Relaxed structures: K3H2F

Hydrostatic pressure was applied to K3H2F. The atoms and the lattice relaxed at each pressure.

K3H2F (Immm), relaxed in SG4 (VASP):
{"group": "Immm", "cell": {"a": 3.902, "b": 5.515, "c": 11.747}, "sites": [["F", "2d", 0, 0.5, 0], ["H", "4j", 0, 0.5, 0.3335], ["K", "2a", 0, 0, 0], ["K", "4i", 0, 0, 0.3405]]}

K3H2F (Immm), relaxed in r2SCAN+D3(BJ) (our DFT code):
{"group": "Immm", "cell": {"a": 3.867, "b": 5.459, "c": 11.624}, "sites": [["F", "2d", 0, 0.5, 0], ["H", "4j", 0, 0.5, 0.3332], ["K", "2a", 0, 0, 0], ["K", "4i", 0, 0, 0.3412]]}

K3H2F (Immm), relaxed in LDA (CP2K):
{"group": "Immm", "cell": {"a": 3.756, "b": 5.281, "c": 11.322}, "sites": [["F", "2d", 0, 0.5, 0], ["H", "4j", 0, 0.5, 0.3331], ["K", "2a", 0, 0, 0], ["K", "4i", 0, 0, 0.3424]]}

K3H2F (Immm), at 1.5 GPa, relaxed in r2SCAN (our DFT code):
{"group": "Immm", "cell": {"a": 3.817, "b": 5.387, "c": 11.468}, "sites": [["F", "2d", 0, 0.5, 0], ["H", "4j", 0, 0.5, 0.3329], ["K", "2a", 0, 0, 0], ["K", "4i", 0, 0, 0.3403]]}

K3H2F (Immm), at 1.5 GPa, relaxed in PBEsol (our DFT code):
{"group": "Immm", "cell": {"a": 3.789, "b": 5.351, "c": 11.396}, "sites": [["F", "2d", 0, 0.5, 0], ["H", "4j", 0, 0.5, 0.333], ["K", "2a", 0, 0, 0], ["K", "4i", 0, 0, 0.3395]]}

K3H2F (Immm), at 1.5 GPa, relaxed in SG4 (VASP):
{"group": "Immm", "cell": {"a": 3.811, "b": 5.386, "c": 11.47}, "sites": [["F", "2d", 0, 0.5, 0], ["H", "4j", 0, 0.5, 0.3331], ["K", "2a", 0, 0, 0], ["K", "4i", 0, 0, 0.3389]]}

K3H2F (Immm), at 1.5 GPa, relaxed in r2SCAN+D3(BJ) (our DFT code):
{"group": "Immm", "cell": {"a": 3.788, "b": 5.345, "c": 11.379}, "sites": [["F", "2d", 0, 0.5, 0], ["H", "4j", 0, 0.5, 0.3328], ["K", "2a", 0, 0, 0], ["K", "4i", 0, 0, 0.3397]]}

K3H2F (Immm), at 1.5 GPa, relaxed in HSE06 (our DFT code):
{"group": "Immm", "cell": {"a": 3.834, "b": 5.416, "c": 11.528}, "sites": [["F", "2d", 0, 0.5, 0], ["H", "4j", 0, 0.5, 0.3332], ["K", "2a", 0, 0, 0], ["K", "4i", 0, 0, 0.3394]]}

K3H2F (Immm), at 1.5 GPa, relaxed in LDA (CP2K):
{"group": "Immm", "cell": {"a": 3.692, "b": 5.197, "c": 11.117}, "sites": [["F", "2d", 0, 0.5, 0], ["H", "4j", 0, 0.5, 0.3327], ["K", "2a", 0, 0, 0], ["K", "4i", 0, 0, 0.3407]]}

K3H2F (Immm), at 3 GPa, relaxed in r2SCAN (our DFT code):
{"group": "Immm", "cell": {"a": 3.751, "b": 5.294, "c": 11.267}, "sites": [["F", "2d", 0, 0.5, 0], ["H", "4j", 0, 0.5, 0.3327], ["K", "2a", 0, 0, 0], ["K", "4i", 0, 0, 0.3389]]}

K3H2F (Immm), at 3 GPa, relaxed in PBEsol (our DFT code):
{"group": "Immm", "cell": {"a": 3.723, "b": 5.258, "c": 11.194}, "sites": [["F", "2d", 0, 0.5, 0], ["H", "4j", 0, 0.5, 0.3329], ["K", "2a", 0, 0, 0], ["K", "4i", 0, 0, 0.3382]]}

K3H2F (Immm), at 3 GPa, relaxed in SG4 (VASP):
{"group": "Immm", "cell": {"a": 3.742, "b": 5.288, "c": 11.258}, "sites": [["F", "2d", 0, 0.5, 0], ["H", "4j", 0, 0.5, 0.3329], ["K", "2a", 0, 0, 0], ["K", "4i", 0, 0, 0.3376]]}

K3H2F (Immm), at 3 GPa, relaxed in r2SCAN+D3(BJ) (our DFT code):
{"group": "Immm", "cell": {"a": 3.725, "b": 5.257, "c": 11.187}, "sites": [["F", "2d", 0, 0.5, 0], ["H", "4j", 0, 0.5, 0.3327], ["K", "2a", 0, 0, 0], ["K", "4i", 0, 0, 0.3384]]}

K3H2F (Immm), at 3 GPa, relaxed in HSE06 (our DFT code):
{"group": "Immm", "cell": {"a": 3.765, "b": 5.319, "c": 11.319}, "sites": [["F", "2d", 0, 0.5, 0], ["H", "4j", 0, 0.5, 0.333], ["K", "2a", 0, 0, 0], ["K", "4i", 0, 0, 0.3381]]}

K3H2F (Immm), at 3 GPa, relaxed in LDA (CP2K):
{"group": "Immm", "cell": {"a": 3.639, "b": 5.126, "c": 10.951}, "sites": [["F", "2d", 0, 0.5, 0], ["H", "4j", 0, 0.5, 0.3325], ["K", "2a", 0, 0, 0], ["K", "4i", 0, 0, 0.3394]]}

K3H2F (Immm), at 4.5 GPa, relaxed in r2SCAN (our DFT code):
{"group": "Immm", "cell": {"a": 3.696, "b": 5.218, "c": 11.102}, "sites": [["F", "2d", 0, 0.5, 0], ["H", "4j", 0, 0.5, 0.3327], ["K", "2a", 0, 0, 0], ["K", "4i", 0, 0, 0.3378]]}

K3H2F (Immm), at 4.5 GPa, relaxed in PBEsol (our DFT code):
{"group": "Immm", "cell": {"a": 3.668, "b": 5.183, "c": 11.029}, "sites": [["F", "2d", 0, 0.5, 0], ["H", "4j", 0, 0.5, 0.3329], ["K", "2a", 0, 0, 0], ["K", "4i", 0, 0, 0.3371]]}

K3H2F (Immm), at 4.5 GPa, relaxed in SG4 (VASP):
{"group": "Immm", "cell": {"a": 3.685, "b": 5.209, "c": 11.087}, "sites": [["F", "2d", 0, 0.5, 0], ["H", "4j", 0, 0.5, 0.3329], ["K", "2a", 0, 0, 0], ["K", "4i", 0, 0, 0.3365]]}

K3H2F (Immm), at 4.5 GPa, relaxed in r2SCAN+D3(BJ) (our DFT code):
{"group": "Immm", "cell": {"a": 3.672, "b": 5.185, "c": 11.029}, "sites": [["F", "2d", 0, 0.5, 0], ["H", "4j", 0, 0.5, 0.3327], ["K", "2a", 0, 0, 0], ["K", "4i", 0, 0, 0.3372]]}

K3H2F (Immm), at 4.5 GPa, relaxed in HSE06 (our DFT code):
{"group": "Immm", "cell": {"a": 3.709, "b": 5.24, "c": 11.149}, "sites": [["F", "2d", 0, 0.5, 0], ["H", "4j", 0, 0.5, 0.3329], ["K", "2a", 0, 0, 0], ["K", "4i", 0, 0, 0.3371]]}

K3H2F (Immm), at 4.5 GPa, relaxed in LDA (CP2K):
{"group": "Immm", "cell": {"a": 3.595, "b": 5.066, "c": 10.81}, "sites": [["F", "2d", 0, 0.5, 0], ["H", "4j", 0, 0.5, 0.3325], ["K", "2a", 0, 0, 0], ["K", "4i", 0, 0, 0.3382]]}
